Relaxed structures from a DFT study of Ag on W's site in WSe2 (P63/mmc)

They can include metastable forms and reference structures, such as a clean host or a free molecule. Learned potentials proposed many of the starting structures, and made any amorphous part.

A periodic cell (1 Ag, 36 Se and 17 W atoms, charge -3, net moment 2 μB), relaxed in HSE06:
54
Lattice="9.9001 0 0 4.95 8.5737 0 0 0 13.1509" pbc="T T T"
Se 1.798 0.809 1.547
Se 9.846 4.005 1.548
Se 4.968 0.942 1.603
Se 8.229 0.949 1.637
Se 6.594 3.814 1.649
Se 8.28 6.686 1.587
Se 11.55 6.694 1.606
Se 3.246 3.78 1.683
Se 4.95 6.676 1.659
W 3.353 1.812 3.293
W 6.544 1.893 3.273
Ag 10.282 2.096 3.316
W 4.931 4.754 3.284
W 8.208 4.872 3.282
W 11.491 4.85 3.289
W 6.686 7.535 3.289
W 9.908 7.624 3.285
W 13.155 7.589 3.28
Se 8.258 0.96 4.893
Se 3.25 3.785 4.896
Se 6.598 3.809 4.91
Se 4.946 6.676 4.912
Se 4.989 0.942 4.965
Se 9.847 4.019 5.033
Se 8.284 6.68 4.984
Se 11.556 6.701 4.963
Se 1.824 0.795 5.054
Se 3.307 1.906 8.206
Se 6.609 1.906 8.205
Se 9.906 1.909 8.208
Se 4.953 4.767 8.21
Se 8.255 4.766 8.206
Se 11.554 4.767 8.204
Se 6.604 7.624 8.207
Se 9.904 7.628 8.213
Se 13.206 7.632 8.201
W 1.665 0.957 9.863
W 4.961 0.966 9.866
W 8.259 0.959 9.864
W 3.305 3.814 9.863
W 6.611 3.815 9.863
W 9.909 3.824 9.863
W 4.957 6.679 9.864
W 8.254 6.673 9.863
W 11.566 6.675 9.862
Se 3.304 1.905 11.524
Se 6.612 1.906 11.526
Se 9.906 1.91 11.519
Se 4.953 4.765 11.517
Se 8.255 4.765 11.52
Se 11.555 4.768 11.521
Se 6.605 7.625 11.521
Se 9.907 7.622 11.514
Se 13.205 7.63 11.524

A periodic cell (1 Ag, 36 Se and 17 W atoms, charge -4, net moment 1 μB), relaxed in HSE06:
54
Lattice="9.9001 0 0 4.95 8.5737 0 0 0 13.1509" pbc="T T T"
Se 4.947 0.927 1.532
Se 9.877 4.061 1.489
Se 1.735 0.846 1.576
Se 8.208 0.906 1.647
Se 4.948 6.618 1.63
Se 8.247 6.716 1.586
Se 11.55 6.716 1.603
Se 3.253 3.764 1.67
Se 6.64 3.776 1.667
W 3.399 1.792 3.275
W 6.477 1.808 3.274
Ag 10.012 2.16 3.254
W 4.944 4.726 3.276
W 8.278 4.895 3.272
W 11.511 4.855 3.27
W 6.616 7.522 3.28
W 13.187 7.527 3.287
W 9.881 7.671 3.276
Se 8.2 0.895 4.927
Se 3.248 3.765 4.877
Se 6.646 3.774 4.876
Se 4.951 6.611 4.936
Se 1.725 0.853 4.964
Se 4.95 0.926 5.019
Se 9.876 4.041 5.044
Se 8.252 6.712 4.967
Se 11.541 6.7 4.95
Se 3.295 1.893 8.182
Se 6.602 1.893 8.184
Se 9.899 1.902 8.193
Se 4.948 4.756 8.191
Se 8.245 4.759 8.188
Se 11.549 4.757 8.187
Se 6.594 7.615 8.183
Se 9.895 7.619 8.194
Se 13.2 7.625 8.179
W 1.658 0.944 9.846
W 8.25 0.948 9.847
W 4.949 0.959 9.849
W 3.301 3.8 9.846
W 6.603 3.802 9.847
W 9.9 3.82 9.848
W 4.949 6.67 9.848
W 8.242 6.664 9.848
W 11.561 6.667 9.843
Se 3.294 1.895 11.514
Se 6.605 1.892 11.515
Se 9.9 1.902 11.503
Se 4.95 4.755 11.504
Se 8.244 4.757 11.506
Se 11.551 4.76 11.503
Se 6.596 7.617 11.511
Se 9.901 7.613 11.498
Se 13.197 7.621 11.508

A periodic cell (1 Ag, 36 Se and 17 W atoms, charge -5), relaxed in HSE06:
54
Lattice="9.9001 0 0 4.95 8.5737 0 0 0 13.1509" pbc="T T T"
Se 9.883 4.033 1.513
Se 1.757 0.857 1.59
Se 4.962 0.927 1.555
Se 8.165 0.894 1.611
Se 6.613 3.803 1.646
Se 8.262 6.698 1.591
Se 11.549 6.713 1.572
Se 3.256 3.778 1.665
Se 4.954 6.658 1.656
Ag 9.948 2.033 3.238
W 3.399 1.816 3.278
W 6.487 1.861 3.273
W 4.941 4.742 3.279
W 8.248 4.871 3.268
W 11.522 4.886 3.269
W 6.666 7.544 3.292
W 13.135 7.524 3.295
W 9.907 7.632 3.279
Se 3.249 3.78 4.885
Se 6.623 3.801 4.895
Se 4.955 6.642 4.929
Se 1.764 0.853 4.984
Se 4.969 0.926 5
Se 8.166 0.877 4.964
Se 9.883 3.979 4.989
Se 8.272 6.683 4.968
Se 11.533 6.687 4.99
Se 3.294 1.901 8.175
Se 6.607 1.892 8.176
Se 9.904 1.909 8.2
Se 4.952 4.763 8.187
Se 8.241 4.761 8.177
Se 11.553 4.757 8.177
Se 6.598 7.609 8.174
Se 9.902 7.623 8.196
Se 13.193 7.624 8.166
W 1.673 0.93 9.842
W 8.244 0.941 9.844
W 4.949 0.976 9.846
W 3.298 3.803 9.845
W 6.609 3.795 9.845
W 9.898 3.846 9.848
W 4.944 6.684 9.845
W 8.237 6.657 9.845
W 11.569 6.655 9.844
Se 3.293 1.9 11.516
Se 6.608 1.892 11.521
Se 9.905 1.907 11.489
Se 4.953 4.763 11.502
Se 8.237 4.762 11.514
Se 11.555 4.76 11.512
Se 6.6 7.614 11.515
Se 9.903 7.621 11.495
Se 13.192 7.627 11.515

A periodic cell (1 Ag, 36 Se and 17 W atoms, charge +2, net moment 1 μB), relaxed in HSE06:
54
Lattice="9.9001 0 0 4.95 8.5737 0 0 0 13.1509" pbc="T T T"
Se 11.515 6.72 1.533
Se 1.703 0.854 1.635
Se 4.939 0.938 1.585
Se 9.917 4.024 1.612
Se 4.965 6.62 1.621
Se 8.282 6.707 1.554
Se 8.218 0.851 1.654
Se 3.259 3.767 1.673
Se 6.643 3.784 1.657
W 3.348 1.817 3.301
W 6.542 1.835 3.282
Ag 9.618 2.12 3.279
W 4.954 4.735 3.28
W 8.251 4.92 3.283
W 11.57 4.925 3.28
W 6.643 7.5 3.265
W 13.153 7.478 3.275
W 9.906 7.641 3.281
Se 8.226 0.85 4.902
Se 1.718 0.866 4.929
Se 3.263 3.782 4.903
Se 6.643 3.786 4.906
Se 4.968 6.628 4.928
Se 4.96 0.932 4.987
Se 9.912 4.043 4.966
Se 8.271 6.722 5.003
Se 11.517 6.722 5.025
Se 3.301 1.897 8.221
Se 6.603 1.898 8.224
Se 9.906 1.901 8.222
Se 4.956 4.755 8.226
Se 8.252 4.761 8.226
Se 11.555 4.757 8.223
Se 6.603 7.618 8.224
Se 9.902 7.62 8.229
Se 13.209 7.618 8.227
W 1.661 0.951 9.871
W 4.956 0.956 9.873
W 8.263 0.959 9.871
W 3.311 3.808 9.869
W 6.613 3.806 9.871
W 9.909 3.811 9.869
W 4.963 6.668 9.873
W 8.256 6.673 9.873
W 11.563 6.668 9.869
Se 3.3 1.899 11.52
Se 6.605 1.898 11.519
Se 9.906 1.902 11.519
Se 4.955 4.753 11.516
Se 8.253 4.759 11.515
Se 11.556 4.758 11.514
Se 6.604 7.62 11.521
Se 9.906 7.616 11.512
Se 13.205 7.618 11.514

A periodic cell (1 Ag, 36 Se and 17 W atoms, charge -3), relaxed in HSE06:
54
Lattice="9.9001 0 0 4.95 8.5737 0 0 0 13.1509" pbc="T T T"
Se 1.817 0.786 1.548
Se 8.201 0.914 1.626
Se 6.582 3.83 1.637
Se 9.841 3.977 1.577
Se 8.301 6.668 1.57
Se 11.533 6.674 1.56
Se 4.964 0.952 1.653
Se 3.254 3.805 1.672
Se 4.952 6.718 1.681
W 3.315 1.869 3.294
W 6.577 1.934 3.273
Ag 10.291 2.071 3.308
W 4.931 4.773 3.287
W 8.2 4.876 3.283
W 11.512 4.882 3.29
W 6.745 7.538 3.291
W 9.925 7.565 3.286
W 13.079 7.565 3.281
Se 8.245 0.93 4.88
Se 4.984 0.952 4.917
Se 3.257 3.81 4.909
Se 6.587 3.822 4.926
Se 4.95 6.716 4.895
Se 9.842 3.993 5.013
Se 8.305 6.661 5.001
Se 11.539 6.68 5.011
Se 1.846 0.775 5.063
Se 3.307 1.91 8.206
Se 6.609 1.906 8.204
Se 9.906 1.909 8.208
Se 4.954 4.768 8.209
Se 8.254 4.766 8.204
Se 11.551 4.767 8.201
Se 6.605 7.624 8.207
Se 9.905 7.629 8.214
Se 13.205 7.63 8.202
W 1.666 0.958 9.862
W 4.962 0.969 9.865
W 8.257 0.96 9.864
W 3.302 3.819 9.864
W 6.611 3.814 9.862
W 9.909 3.825 9.863
W 4.958 6.679 9.863
W 8.255 6.672 9.863
W 11.566 6.671 9.862
Se 3.305 1.908 11.522
Se 6.612 1.906 11.527
Se 9.906 1.91 11.517
Se 4.953 4.766 11.517
Se 8.254 4.765 11.521
Se 11.551 4.768 11.523
Se 6.606 7.625 11.519
Se 9.907 7.623 11.514
Se 13.205 7.63 11.523

A periodic cell (1 Ag, 36 Se and 17 W atoms, charge -1, net moment 2 μB), relaxed in HSE06:
54
Lattice="9.9001 0 0 4.95 8.5737 0 0 0 13.1509" pbc="T T T"
Se 1.767 0.885 1.591
Se 4.963 0.935 1.597
Se 8.141 0.895 1.573
Se 6.616 3.818 1.649
Se 9.898 3.941 1.596
Se 4.958 6.679 1.648
Se 8.272 6.682 1.599
Se 11.541 6.694 1.601
Se 3.281 3.805 1.655
Ag 9.804 1.803 3.284
W 3.362 1.865 3.284
W 6.547 1.887 3.282
W 4.948 4.762 3.284
W 8.254 4.839 3.287
W 11.539 4.84 3.284
W 6.663 7.586 3.281
W 9.905 7.626 3.284
W 13.156 7.589 3.285
Se 3.281 3.805 4.913
Se 6.615 3.816 4.919
Se 4.959 6.679 4.92
Se 1.765 0.889 4.975
Se 4.965 0.935 4.97
Se 8.143 0.895 4.994
Se 9.896 3.949 4.977
Se 8.27 6.688 4.969
Se 11.541 6.693 4.968
Se 3.301 1.906 8.207
Se 6.601 1.906 8.208
Se 9.903 1.908 8.207
Se 4.951 4.765 8.207
Se 8.252 4.764 8.205
Se 11.55 4.764 8.204
Se 6.6 7.623 8.206
Se 9.9 7.623 8.21
Se 13.202 7.624 8.206
W 1.657 0.958 9.86
W 4.955 0.961 9.861
W 8.257 0.959 9.86
W 3.305 3.816 9.86
W 6.606 3.817 9.859
W 9.906 3.819 9.859
W 4.956 6.674 9.861
W 8.253 6.672 9.86
W 11.557 6.672 9.859
Se 3.3 1.906 11.515
Se 6.603 1.907 11.514
Se 9.902 1.908 11.513
Se 4.951 4.764 11.513
Se 8.252 4.763 11.514
Se 11.55 4.764 11.514
Se 6.601 7.623 11.514
Se 9.901 7.621 11.51
Se 13.201 7.623 11.512

A periodic cell (1 Ag, 36 Se and 17 W atoms, charge +1), relaxed in HSE06:
54
Lattice="9.9001 0 0 4.95 8.5737 0 0 0 13.1509" pbc="T T T"
Se 8.288 6.706 1.542
Se 1.772 0.821 1.621
Se 4.968 0.927 1.586
Se 9.872 4.038 1.608
Se 4.954 6.636 1.635
Se 11.526 6.713 1.57
Se 8.241 0.904 1.677
Se 3.236 3.769 1.679
Se 6.614 3.797 1.655
W 3.357 1.796 3.286
W 6.536 1.874 3.291
Ag 9.758 2.03 3.295
W 4.94 4.739 3.288
W 8.193 4.931 3.29
W 11.52 4.897 3.288
W 6.668 7.468 3.285
W 13.167 7.519 3.285
W 9.903 7.631 3.288
Se 1.768 0.822 4.948
Se 8.236 0.904 4.904
Se 3.237 3.768 4.896
Se 6.612 3.799 4.925
Se 4.954 6.638 4.936
Se 4.964 0.925 4.99
Se 9.873 4.045 4.976
Se 8.286 6.708 5.033
Se 11.53 6.715 5.005
Se 3.301 1.902 8.214
Se 6.603 1.902 8.215
Se 9.904 1.903 8.213
Se 4.95 4.757 8.214
Se 8.248 4.76 8.216
Se 11.553 4.76 8.215
Se 6.6 7.617 8.216
Se 9.903 7.622 8.219
Se 13.203 7.62 8.215
W 1.657 0.955 9.865
W 4.957 0.958 9.864
W 8.261 0.957 9.864
W 3.307 3.811 9.864
W 6.606 3.812 9.864
W 9.907 3.813 9.863
W 4.958 6.668 9.864
W 8.256 6.671 9.864
W 11.56 6.67 9.864
Se 3.301 1.901 11.515
Se 6.603 1.902 11.514
Se 9.904 1.904 11.515
Se 4.95 4.757 11.514
Se 8.249 4.76 11.511
Se 11.552 4.76 11.512
Se 6.6 7.616 11.513
Se 9.904 7.619 11.509
Se 13.204 7.619 11.512

A periodic cell (1 Ag, 36 Se and 17 W atoms, charge -2, net moment 3 μB), relaxed in HSE06:
54
Lattice="9.9001 0 0 4.95 8.5737 0 0 0 13.1509" pbc="T T T"
Se 1.767 0.847 1.592
Se 4.966 0.937 1.59
Se 8.201 0.923 1.637
Se 9.866 3.97 1.585
Se 8.286 6.691 1.581
Se 11.542 6.69 1.596
Se 3.265 3.792 1.677
Se 6.606 3.812 1.652
Se 4.952 6.67 1.65
W 3.373 1.831 3.292
W 6.533 1.888 3.277
Ag 10.265 2.099 3.315
W 4.945 4.758 3.285
W 8.208 4.883 3.286
W 11.517 4.86 3.292
W 6.681 7.521 3.287
W 9.905 7.627 3.285
W 13.155 7.57 3.276
Se 8.23 0.94 4.889
Se 3.27 3.796 4.902
Se 6.607 3.807 4.914
Se 4.947 6.673 4.917
Se 1.788 0.836 5.005
Se 4.98 0.936 4.979
Se 9.869 3.995 5.009
Se 8.287 6.692 4.992
Se 11.551 6.703 4.972
Se 3.307 1.909 8.21
Se 6.609 1.907 8.206
Se 9.906 1.909 8.207
Se 4.954 4.766 8.21
Se 8.254 4.765 8.21
Se 11.555 4.767 8.207
Se 6.603 7.624 8.211
Se 9.907 7.627 8.214
Se 13.206 7.63 8.205
W 1.661 0.96 9.863
W 4.962 0.965 9.864
W 8.26 0.96 9.864
W 3.308 3.818 9.863
W 6.609 3.815 9.864
W 9.91 3.82 9.863
W 4.957 6.677 9.863
W 8.258 6.674 9.863
W 11.565 6.675 9.862
Se 3.305 1.908 11.518
Se 6.61 1.906 11.522
Se 9.906 1.909 11.518
Se 4.954 4.765 11.516
Se 8.255 4.765 11.516
Se 11.556 4.766 11.517
Se 6.604 7.624 11.515
Se 9.908 7.623 11.513
Se 13.205 7.628 11.52

A periodic cell (1 Ag, 36 Se and 17 W atoms, net moment 3 μB), relaxed in HSE06:
54
Lattice="9.9001 0 0 4.95 8.5737 0 0 0 13.1509" pbc="T T T"
Se 8.291 6.69 1.52
Se 1.771 0.818 1.599
Se 4.943 0.928 1.589
Se 3.273 3.797 1.649
Se 6.603 3.802 1.636
Se 9.848 3.98 1.601
Se 4.944 6.673 1.633
Se 11.52 6.678 1.58
Se 8.203 0.921 1.668
W 3.354 1.858 3.275
W 6.515 1.89 3.274
Ag 10.085 2.009 3.277
W 4.948 4.762 3.274
W 11.536 4.845 3.275
W 8.177 4.927 3.275
W 6.703 7.467 3.274
W 13.141 7.543 3.272
W 9.877 7.605 3.274
Se 8.209 0.923 4.873
Se 3.274 3.797 4.901
Se 6.603 3.801 4.913
Se 4.943 6.673 4.914
Se 1.773 0.816 4.954
Se 4.943 0.926 4.96
Se 9.849 3.984 4.951
Se 8.29 6.691 5.028
Se 11.523 6.68 4.968
Se 3.296 1.903 8.196
Se 6.598 1.902 8.196
Se 9.897 1.902 8.194
Se 4.944 4.759 8.196
Se 8.244 4.759 8.199
Se 11.546 4.759 8.196
Se 6.594 7.617 8.199
Se 9.898 7.621 8.201
Se 13.196 7.62 8.195
W 1.651 0.955 9.848
W 4.951 0.958 9.848
W 8.253 0.955 9.848
W 3.3 3.811 9.847
W 6.599 3.811 9.848
W 9.902 3.811 9.847
W 4.949 6.668 9.847
W 8.25 6.669 9.847
W 11.554 6.668 9.847
Se 3.296 1.902 11.499
Se 6.598 1.901 11.5
Se 9.897 1.903 11.501
Se 4.944 4.759 11.499
Se 8.245 4.758 11.495
Se 11.546 4.759 11.498
Se 6.594 7.617 11.496
Se 9.899 7.619 11.494
Se 13.197 7.619 11.498

A periodic cell (WSe2), relaxed in DD-RSH-CAM:
{"group": "P2_1/m", "cell": {"a": 3.3, "b": 13.151, "c": 3.3, "beta": 120.0}, "sites": [["Se", "4f", 0.1665, 0.6245, 0.8329], ["W", "2e", 0.1662, 0.25, 0.8315]]}

A periodic cell (1 Ag, 36 Se and 17 W atoms, charge +2, net moment 3 μB), relaxed in DD-RSH-CAM:
54
Lattice="9.9001 0 0 4.95 8.5737 0 0 0 13.1509" pbc="T T T"
Se 8.242 6.664 1.494
Se 1.744 0.783 1.562
Se 4.912 0.906 1.565
Se 8.148 0.907 1.613
Se 3.202 3.759 1.626
Se 6.535 3.788 1.601
Se 9.792 3.975 1.566
Se 4.893 6.645 1.6
Se 11.482 6.669 1.557
W 11.446 4.818 3.246
W 13.106 7.549 3.247
W 3.287 1.799 3.254
W 6.484 1.875 3.257
Ag 9.984 1.941 3.257
W 4.883 4.734 3.251
W 8.113 4.885 3.254
W 6.637 7.454 3.251
W 9.844 7.593 3.252
Se 1.74 0.782 4.947
Se 4.909 0.905 4.943
Se 8.147 0.902 4.894
Se 3.198 3.765 4.875
Se 6.536 3.789 4.905
Se 9.79 3.983 4.937
Se 4.891 6.643 4.902
Se 11.485 6.668 4.941
Se 8.24 6.669 5.009
Se 3.305 1.898 8.175
Se 6.604 1.897 8.175
Se 9.905 1.899 8.173
Se 4.952 4.757 8.177
Se 8.253 4.757 8.175
Se 11.553 4.757 8.172
Se 6.603 7.614 8.177
Se 9.905 7.619 8.179
Se 13.205 7.618 8.173
W 1.661 0.953 9.827
W 4.96 0.956 9.828
W 8.262 0.954 9.826
W 3.308 3.81 9.826
W 6.61 3.809 9.825
W 9.91 3.812 9.823
W 4.958 6.671 9.827
W 8.259 6.668 9.825
W 11.562 6.668 9.824
Se 3.302 1.899 11.479
Se 6.607 1.9 11.479
Se 9.904 1.902 11.478
Se 4.952 4.757 11.475
Se 8.254 4.758 11.474
Se 11.552 4.759 11.476
Se 6.604 7.616 11.476
Se 9.906 7.615 11.472
Se 13.202 7.618 11.477

A periodic cell (1 Ag, 36 Se and 17 W atoms, charge +1, net moment 2 μB), relaxed in DD-RSH-CAM:
54
Lattice="9.9001 0 0 4.95 8.5737 0 0 0 13.1509" pbc="T T T"
Se 8.293 6.697 1.514
Se 1.788 0.794 1.598
Se 4.968 0.934 1.593
Se 6.589 3.807 1.633
Se 9.834 4.017 1.601
Se 4.94 6.653 1.627
Se 11.537 6.7 1.591
Se 8.247 0.946 1.674
Se 3.239 3.778 1.666
W 3.35 1.81 3.286
W 6.538 1.905 3.284
Ag 10.139 2.054 3.29
W 4.933 4.751 3.284
W 8.145 4.935 3.286
W 11.492 4.861 3.285
W 6.687 7.442 3.282
W 9.891 7.621 3.284
W 13.174 7.559 3.281
Se 8.252 0.949 4.885
Se 3.241 3.779 4.904
Se 6.589 3.806 4.936
Se 4.939 6.655 4.937
Se 1.786 0.795 4.967
Se 4.971 0.932 4.975
Se 9.835 4.028 4.977
Se 11.541 6.703 4.976
Se 8.291 6.699 5.054
Se 3.294 1.901 8.205
Se 6.596 1.901 8.205
Se 9.896 1.902 8.204
Se 4.941 4.757 8.206
Se 8.242 4.759 8.209
Se 11.545 4.76 8.204
Se 6.593 7.617 8.21
Se 9.898 7.621 8.21
Se 13.195 7.62 8.205
W 1.65 0.955 9.861
W 4.951 0.958 9.86
W 8.252 0.956 9.86
W 3.298 3.81 9.86
W 6.597 3.811 9.861
W 9.901 3.812 9.859
W 4.947 6.668 9.859
W 8.25 6.67 9.86
W 11.554 6.669 9.86
Se 3.295 1.901 11.516
Se 6.597 1.901 11.515
Se 9.896 1.903 11.516
Se 4.941 4.757 11.514
Se 8.243 4.758 11.51
Se 11.544 4.759 11.514
Se 6.592 7.616 11.511
Se 9.899 7.619 11.51
Se 13.195 7.619 11.515

A periodic cell (1 Ag, 36 Se and 17 W atoms, net moment 1 μB), relaxed in DD-RSH-CAM:
54
Lattice="9.9001 0 0 4.95 8.5737 0 0 0 13.1509" pbc="T T T"
Se 1.84 0.779 1.526
Se 9.852 4.072 1.519
Se 8.287 6.693 1.517
Se 5.014 0.942 1.607
Se 3.268 3.793 1.636
Se 4.928 6.668 1.644
Se 11.569 6.734 1.605
Se 6.605 3.784 1.652
Se 8.295 0.97 1.754
Ag 10.258 2.115 3.132
W 3.342 1.815 3.243
W 11.49 4.849 3.239
W 6.556 1.889 3.329
W 4.94 4.75 3.283
W 8.162 4.928 3.279
W 6.688 7.456 3.273
W 9.886 7.617 3.278
W 13.17 7.575 3.326
Se 1.728 0.832 4.911
Se 3.233 3.774 4.87
Se 6.597 3.814 4.941
Se 9.839 3.964 4.923
Se 4.95 6.65 4.942
Se 4.929 0.933 4.964
Se 8.141 0.878 5.022
Se 8.281 6.697 5.03
Se 11.521 6.662 4.962
Se 3.297 1.903 8.188
Se 6.598 1.903 8.186
Se 9.9 1.904 8.187
Se 4.943 4.758 8.188
Se 8.247 4.759 8.189
Se 11.547 4.76 8.187
Se 6.596 7.62 8.191
Se 9.901 7.622 8.191
Se 13.198 7.62 8.186
W 1.654 0.957 9.845
W 4.955 0.96 9.842
W 8.255 0.956 9.84
W 3.302 3.812 9.843
W 6.601 3.812 9.842
W 9.904 3.814 9.843
W 4.95 6.669 9.842
W 8.253 6.671 9.841
W 11.558 6.67 9.842
Se 3.299 1.903 11.499
Se 6.601 1.902 11.497
Se 9.897 1.904 11.499
Se 4.945 4.759 11.497
Se 8.245 4.761 11.492
Se 11.549 4.762 11.498
Se 6.595 7.615 11.493
Se 9.902 7.619 11.493
Se 13.199 7.621 11.497

A periodic cell (1 Ag, 36 Se and 17 W atoms, charge -1), relaxed in DD-RSH-CAM:
54
Lattice="9.9001 0 0 4.95 8.5737 0 0 0 13.1509" pbc="T T T"
Se 1.86 0.755 1.496
Se 9.835 4.093 1.499
Se 8.274 6.683 1.542
Se 5.01 0.946 1.623
Se 3.245 3.781 1.647
Se 11.572 6.727 1.621
Se 8.296 0.977 1.741
Se 6.593 3.788 1.656
Se 4.927 6.668 1.656
Ag 10.205 2.08 3.119
W 3.313 1.8 3.247
W 11.463 4.83 3.248
W 6.564 1.889 3.329
W 4.923 4.743 3.286
W 8.17 4.903 3.286
W 6.681 7.478 3.284
W 9.886 7.613 3.281
W 13.169 7.59 3.331
Se 4.929 0.938 4.948
Se 3.214 3.761 4.871
Se 6.586 3.812 4.942
Se 4.945 6.651 4.941
Se 1.766 0.797 4.966
Se 8.151 0.889 5.031
Se 9.829 3.992 4.966
Se 8.276 6.685 5.017
Se 11.524 6.659 4.951
Se 3.293 1.9 8.188
Se 6.594 1.9 8.185
Se 9.897 1.901 8.187
Se 4.939 4.756 8.189
Se 8.242 4.757 8.187
Se 11.542 4.758 8.186
Se 6.591 7.617 8.189
Se 9.896 7.62 8.191
Se 13.194 7.619 8.184
W 1.651 0.952 9.845
W 4.951 0.957 9.844
W 8.25 0.954 9.841
W 3.296 3.809 9.845
W 6.597 3.809 9.843
W 9.899 3.813 9.844
W 4.947 6.668 9.843
W 8.247 6.668 9.842
W 11.553 6.668 9.843
Se 3.295 1.899 11.502
Se 6.597 1.899 11.5
Se 9.894 1.901 11.5
Se 4.941 4.756 11.499
Se 8.241 4.758 11.495
Se 11.544 4.76 11.5
Se 6.592 7.612 11.497
Se 9.896 7.615 11.495
Se 13.194 7.619 11.499

A periodic cell (1 Ag, 36 Se and 17 W atoms, charge -2, net moment 1 μB), relaxed in DD-RSH-CAM:
54
Lattice="9.9001 0 0 4.95 8.5737 0 0 0 13.1509" pbc="T T T"
Se 1.803 0.793 1.531
Se 8.189 0.911 1.565
Se 4.953 0.954 1.62
Se 6.598 3.824 1.631
Se 9.851 3.96 1.621
Se 4.951 6.666 1.633
Se 8.292 6.67 1.576
Se 11.544 6.681 1.597
Se 3.234 3.783 1.681
W 3.316 1.82 3.298
W 6.582 1.911 3.251
W 4.931 4.753 3.278
W 8.21 4.873 3.298
W 11.482 4.853 3.304
W 6.69 7.529 3.265
W 9.915 7.617 3.28
W 13.165 7.593 3.25
Ag 10.25 2.08 3.379
Se 5.008 0.958 4.931
Se 8.273 0.959 4.874
Se 3.255 3.791 4.909
Se 6.593 3.803 4.918
Se 4.946 6.681 4.899
Se 1.832 0.788 5.037
Se 8.279 6.696 4.988
Se 11.573 6.72 4.96
Se 9.846 4.074 5.075
Se 3.307 1.908 8.207
Se 6.609 1.907 8.207
Se 9.906 1.908 8.208
Se 4.954 4.766 8.21
Se 8.252 4.768 8.207
Se 11.555 4.769 8.204
Se 6.605 7.624 8.211
Se 9.906 7.628 8.213
Se 13.206 7.63 8.204
W 1.665 0.959 9.866
W 4.962 0.967 9.868
W 8.259 0.96 9.868
W 3.306 3.816 9.865
W 6.611 3.815 9.867
W 9.91 3.824 9.863
W 4.958 6.678 9.866
W 8.257 6.674 9.867
W 11.566 6.676 9.865
Se 3.305 1.907 11.527
Se 6.61 1.906 11.531
Se 9.907 1.911 11.522
Se 4.953 4.764 11.521
Se 8.257 4.764 11.523
Se 11.554 4.766 11.524
Se 6.605 7.624 11.525
Se 9.909 7.624 11.52
Se 13.205 7.627 11.528

A periodic cell (1 Ag, 36 Se and 17 W atoms, charge -3, net moment 2 μB), relaxed in DD-RSH-CAM:
54
Lattice="9.9001 0 0 4.95 8.5737 0 0 0 13.1509" pbc="T T T"
Se 1.799 0.809 1.541
Se 9.847 4.007 1.543
Se 4.968 0.942 1.598
Se 8.228 0.949 1.63
Se 6.595 3.814 1.644
Se 8.28 6.686 1.584
Se 11.551 6.696 1.602
Se 3.246 3.78 1.679
Se 4.95 6.676 1.655
W 3.354 1.812 3.293
W 6.545 1.892 3.273
Ag 10.275 2.093 3.315
W 4.932 4.754 3.284
W 8.209 4.872 3.282
W 11.491 4.852 3.289
W 6.686 7.536 3.289
W 9.908 7.625 3.285
W 13.156 7.59 3.281
Se 8.256 0.958 4.902
Se 3.249 3.785 4.899
Se 6.599 3.808 4.915
Se 4.946 6.676 4.917
Se 4.99 0.943 4.97
Se 9.847 4.021 5.039
Se 8.284 6.68 4.987
Se 11.556 6.701 4.967
Se 1.825 0.795 5.06
Se 3.306 1.906 8.201
Se 6.609 1.906 8.201
Se 9.906 1.909 8.204
Se 4.952 4.767 8.206
Se 8.255 4.766 8.202
Se 11.553 4.767 8.2
Se 6.603 7.624 8.203
Se 9.904 7.628 8.209
Se 13.206 7.632 8.196
W 1.665 0.957 9.863
W 4.962 0.967 9.866
W 8.259 0.959 9.864
W 3.305 3.814 9.863
W 6.611 3.815 9.863
W 9.909 3.825 9.863
W 4.956 6.679 9.864
W 8.253 6.673 9.863
W 11.567 6.675 9.862
Se 3.304 1.905 11.528
Se 6.612 1.905 11.531
Se 9.906 1.91 11.522
Se 4.953 4.765 11.521
Se 8.254 4.765 11.524
Se 11.555 4.767 11.525
Se 6.605 7.625 11.525
Se 9.907 7.622 11.518
Se 13.205 7.63 11.528

A periodic cell (1 Ag, 36 Se and 17 W atoms, charge -4, net moment 1 μB), relaxed in DD-RSH-CAM:
54
Lattice="9.9001 0 0 4.95 8.5737 0 0 0 13.1509" pbc="T T T"
Se 4.947 0.928 1.529
Se 9.878 4.063 1.484
Se 1.736 0.844 1.569
Se 8.208 0.904 1.638
Se 4.948 6.619 1.627
Se 8.247 6.716 1.582
Se 11.55 6.716 1.598
Se 3.253 3.764 1.667
Se 6.641 3.776 1.662
W 3.396 1.79 3.276
W 6.48 1.808 3.273
Ag 10.01 2.156 3.255
W 4.945 4.726 3.276
W 8.277 4.896 3.272
W 11.51 4.857 3.27
W 6.618 7.523 3.28
W 13.185 7.529 3.288
W 9.882 7.67 3.276
Se 8.201 0.894 4.934
Se 3.248 3.765 4.88
Se 6.647 3.774 4.879
Se 4.951 6.612 4.939
Se 1.727 0.852 4.971
Se 4.952 0.926 5.021
Se 9.876 4.043 5.05
Se 8.252 6.712 4.971
Se 11.54 6.701 4.955
Se 3.294 1.893 8.178
Se 6.602 1.893 8.18
Se 9.899 1.902 8.189
Se 4.948 4.756 8.186
Se 8.245 4.759 8.184
Se 11.549 4.757 8.183
Se 6.593 7.615 8.179
Se 9.894 7.619 8.19
Se 13.2 7.625 8.174
W 1.658 0.943 9.846
W 8.25 0.948 9.847
W 4.949 0.959 9.849
W 3.301 3.8 9.846
W 6.603 3.801 9.847
W 9.9 3.821 9.848
W 4.949 6.67 9.848
W 8.241 6.664 9.848
W 11.562 6.667 9.842
Se 3.293 1.894 11.518
Se 6.605 1.892 11.519
Se 9.9 1.902 11.506
Se 4.95 4.755 11.508
Se 8.243 4.757 11.509
Se 11.551 4.76 11.507
Se 6.595 7.617 11.515
Se 9.901 7.613 11.502
Se 13.197 7.621 11.512
